Relaxed structures: SnReS4

Hydrostatic pressure was applied to SnReS4. The atoms and the lattice relaxed at each pressure.

SnReS4 (P3m1), at 0.5 GPa, spin-polarized, relaxed in rev-vdW-DF2 (VASP):
{"group": "P3m1", "cell": {"a": 3.519, "c": 11.332}, "sites": [["Re", "1b", "1/3", "2/3", 0.6277], ["S", "1a", 0, 0, 0.5098], ["S", "1a", 0, 0, 0.9867], ["S", "1b", "1/3", "2/3", 0.2582], ["S", "1c", "2/3", "1/3", 0.7449], ["Sn", "1c", "2/3", "1/3", 0.1228]]}

SnReS4 (P3m1), at 1 GPa, spin-polarized, relaxed in rev-vdW-DF2 (VASP):
{"group": "P3m1", "cell": {"a": 3.513, "c": 11.234}, "sites": [["Re", "1b", "1/3", "2/3", 0.6278], ["S", "1a", 0, 0, 0.5087], ["S", "1a", 0, 0, 0.9854], ["S", "1b", "1/3", "2/3", 0.2593], ["S", "1c", "2/3", "1/3", 0.7462], ["Sn", "1c", "2/3", "1/3", 0.1226]]}

SnReS4 (P3m1), at 1.5 GPa, spin-polarized, relaxed in rev-vdW-DF2 (VASP):
{"group": "P3m1", "cell": {"a": 3.507, "c": 11.149}, "sites": [["Re", "1b", "1/3", "2/3", 0.6278], ["S", "1a", 0, 0, 0.5076], ["S", "1a", 0, 0, 0.9843], ["S", "1b", "1/3", "2/3", 0.2604], ["S", "1c", "2/3", "1/3", 0.7472], ["Sn", "1c", "2/3", "1/3", 0.1227]]}
